Relaxed structures: ScPd5Zn4

Films of ScPd5Zn4 with (110) faces were cut to different thicknesses. Each has the bulk's composition, and bare surfaces. The in-plane lattice was held at the bulk's, and all atoms relaxed.

ScPd5Zn4 (P4/mmm), relaxed in PBEsol:
{"group": "P4/mmm", "cell": {"a": 3.171, "c": 14.358}, "sites": [["Pd", "1d", 0.5, 0.5, 0.5], ["Pd", "2h", 0.5, 0.5, 0.1087], ["Pd", "2h", 0.5, 0.5, 0.3043], ["Sc", "1a", 0, 0, 0], ["Zn", "2g", 0, 0, 0.2097], ["Zn", "2g", 0, 0, 0.4023]]}

The (110) surface of ScPd5Zn4 (P4/mmm), 4.5 Å film, relaxed in r2SCAN:
20
Lattice="14.4607 0 0 0 4.5104 0 0 0 15.2422" pbc="T T F"
Sc 0 2.255 6.345
Zn 3.046 2.255 6.398
Zn 5.839 2.255 6.412
Zn 8.622 2.255 6.412
Zn 11.415 2.255 6.398
Pd 1.533 0 6.683
Pd 4.39 0 6.669
Pd 7.23 0 6.673
Pd 10.07 0 6.669
Pd 12.927 0 6.683
Pd 1.533 2.255 8.559
Pd 4.39 2.255 8.573
Pd 7.23 2.255 8.57
Pd 10.07 2.255 8.573
Pd 12.927 2.255 8.559
Zn 3.046 0 8.845
Zn 5.839 0 8.83
Zn 8.622 0 8.83
Zn 11.415 0 8.845
Sc 0 0 8.898

The (110) surface of ScPd5Zn4 (P4/mmm), 4.5 Å film, relaxed in PBEsol:
20
Lattice="14.358 0 0 0 4.4837 0 0 0 15.2422" pbc="T T F"
Sc 0 2.242 6.341
Zn 3.018 2.242 6.386
Zn 5.793 2.242 6.401
Zn 8.565 2.242 6.401
Zn 11.339 2.242 6.386
Pd 1.519 0 6.7
Pd 4.356 0 6.681
Pd 7.179 0 6.687
Pd 10.001 0 6.681
Pd 12.839 0 6.7
Pd 1.519 2.242 8.542
Pd 12.839 2.242 8.542
Pd 4.356 2.242 8.561
Pd 7.179 2.242 8.555
Pd 10.001 2.242 8.561
Zn 5.793 0 8.841
Zn 8.565 0 8.841
Sc 0 0 8.902
Zn 3.018 0 8.856
Zn 11.339 0 8.856

The (110) surface of ScPd5Zn4 (P4/mmm), 6.7 Å film, relaxed in r2SCAN:
30
Lattice="14.4607 0 0 0 4.5104 0 0 0 17.4843" pbc="T T F"
Sc 0 2.255 6.288
Zn 3.03 2.255 6.466
Zn 5.828 2.255 6.502
Zn 8.633 2.255 6.502
Zn 11.431 2.255 6.466
Pd 1.554 0 6.574
Pd 7.23 0 6.649
Pd 12.907 0 6.574
Pd 4.38 0 6.653
Pd 10.081 0 6.653
Sc 0 0 8.742
Zn 2.964 0 8.742
Zn 5.812 0 8.742
Zn 8.648 0 8.742
Zn 11.497 0 8.742
Pd 1.493 2.255 8.742
Pd 4.369 2.255 8.742
Pd 7.23 2.255 8.742
Pd 10.091 2.255 8.742
Pd 12.967 2.255 8.742
Pd 4.38 0 10.831
Pd 7.23 0 10.835
Pd 10.081 0 10.831
Pd 1.554 0 10.911
Pd 12.907 0 10.911
Zn 3.03 2.255 11.018
Zn 5.828 2.255 10.982
Zn 8.633 2.255 10.982
Zn 11.431 2.255 11.018
Sc 0 2.255 11.196

The (110) surface of ScPd5Zn4 (P4/mmm), 6.7 Å film, relaxed in PBEsol:
30
Lattice="14.358 0 0 0 4.4837 0 0 0 17.4843" pbc="T T F"
Sc 0 2.242 6.308
Zn 3.003 2.242 6.47
Zn 5.786 2.242 6.505
Zn 8.572 2.242 6.505
Zn 11.355 2.242 6.47
Pd 1.539 0 6.589
Pd 12.819 0 6.589
Pd 4.346 0 6.66
Pd 7.179 0 6.657
Pd 10.012 0 6.66
Sc 0 0 8.742
Zn 2.94 0 8.742
Zn 5.77 0 8.742
Zn 8.588 0 8.742
Zn 11.418 0 8.742
Pd 1.481 2.242 8.742
Pd 4.337 2.242 8.742
Pd 7.179 2.242 8.742
Pd 10.021 2.242 8.742
Pd 12.877 2.242 8.742
Pd 4.346 0 10.824
Pd 7.179 0 10.827
Pd 10.012 0 10.824
Pd 1.539 0 10.895
Pd 12.819 0 10.895
Zn 3.003 2.242 11.014
Zn 5.786 2.242 10.979
Zn 8.572 2.242 10.979
Zn 11.355 2.242 11.014
Sc 0 2.242 11.177

The (110) surface of ScPd5Zn4 (P4/mmm), 9.0 Å film, relaxed in r2SCAN:
40
Lattice="14.4607 0 0 0 4.5104 0 0 0 19.7265" pbc="T T F"
Sc 0 2.255 6.208
Zn 3.065 2.255 6.366
Zn 11.396 2.255 6.366
Zn 5.81 2.255 6.479
Zn 8.65 2.255 6.479
Pd 1.597 0 6.586
Pd 12.864 0 6.586
Pd 4.384 0 6.723
Pd 7.23 0 6.738
Pd 10.077 0 6.723
Pd 1.511 2.255 8.607
Pd 12.95 2.255 8.607
Sc 0 0 8.701
Pd 4.359 2.255 8.714
Pd 7.23 2.255 8.724
Pd 10.102 2.255 8.714
Zn 5.794 0 8.848
Zn 8.667 0 8.848
Zn 2.956 0 8.851
Zn 11.505 0 8.851
Zn 2.956 2.255 10.875
Zn 5.794 2.255 10.878
Zn 8.667 2.255 10.878
Zn 11.505 2.255 10.875
Pd 4.359 0 11.013
Pd 7.23 0 11.003
Pd 10.102 0 11.013
Sc 0 2.255 11.025
Pd 1.511 0 11.119
Pd 12.95 0 11.119
Pd 4.384 2.255 13.004
Pd 7.23 2.255 12.988
Pd 10.077 2.255 13.004
Pd 1.597 2.255 13.14
Pd 12.864 2.255 13.14
Zn 5.81 0 13.247
Zn 8.65 0 13.247
Zn 3.065 0 13.36
Zn 11.396 0 13.36
Sc 0 0 13.519

The (110) surface of ScPd5Zn4 (P4/mmm), 9.0 Å film, relaxed in PBEsol:
40
Lattice="14.358 0 0 0 4.4837 0 0 0 19.7265" pbc="T T F"
Sc 0 2.242 6.232
Zn 3.038 2.242 6.373
Zn 11.32 2.242 6.373
Zn 5.769 2.242 6.481
Zn 8.589 2.242 6.481
Pd 1.58 0 6.613
Pd 12.778 0 6.613
Pd 4.35 0 6.741
Pd 10.008 0 6.741
Pd 7.179 0 6.756
Pd 1.496 2.242 8.602
Pd 12.862 2.242 8.602
Sc 0 0 8.718
Pd 4.326 2.242 8.708
Pd 7.179 2.242 8.718
Pd 10.032 2.242 8.708
Zn 2.929 0 8.865
Zn 5.752 0 8.862
Zn 8.606 0 8.862
Zn 11.429 0 8.865
Zn 2.929 2.242 10.862
Zn 5.752 2.242 10.865
Zn 8.606 2.242 10.865
Zn 11.429 2.242 10.862
Pd 4.326 0 11.018
Pd 7.179 0 11.009
Pd 10.032 0 11.018
Sc 0 2.242 11.008
Pd 1.496 0 11.124
Pd 12.862 0 11.124
Pd 4.35 2.242 12.985
Pd 7.179 2.242 12.97
Pd 10.008 2.242 12.985
Pd 1.58 2.242 13.114
Pd 12.778 2.242 13.114
Zn 5.769 0 13.246
Zn 8.589 0 13.246
Zn 3.038 0 13.353
Zn 11.32 0 13.353
Sc 0 0 13.495
